Relaxed structures: NaSb

The crystal structure of NaSb was changed from P21/c to wurtzite, NiAs type or zinc blende. The composition was held, and the atoms and the lattice relaxed within each structure's symmetry.

NaSb (P63/mmc), started as wurtzite, unstable to distortion according to a learned potential, relaxed in PBE (VASP):
{"group": "P6_3/mmc", "cell": {"a": 5.368, "c": 6.017}, "sites": [["Na", "2d", "1/3", "2/3", 0.75], ["Sb", "2c", "1/3", "2/3", 0.25]]}

NaSb (P63/mmc), started as NiAs type, unstable to distortion according to a learned potential, relaxed in PBE (VASP):
{"group": "P6_3/mmc", "cell": {"a": 4.906, "c": 5.62}, "sites": [["Na", "2a", 0, 0, 0], ["Sb", "2c", "1/3", "2/3", 0.25]]}

NaSb (F-43m), unstable to distortion according to a learned potential, relaxed in PBE (VASP):
{"group": "F-43m", "cell": {"a": 6.989}, "sites": [["Na", "4a", 0, 0, 0], ["Sb", "4d", 0.25, 0.25, 0.75]]}
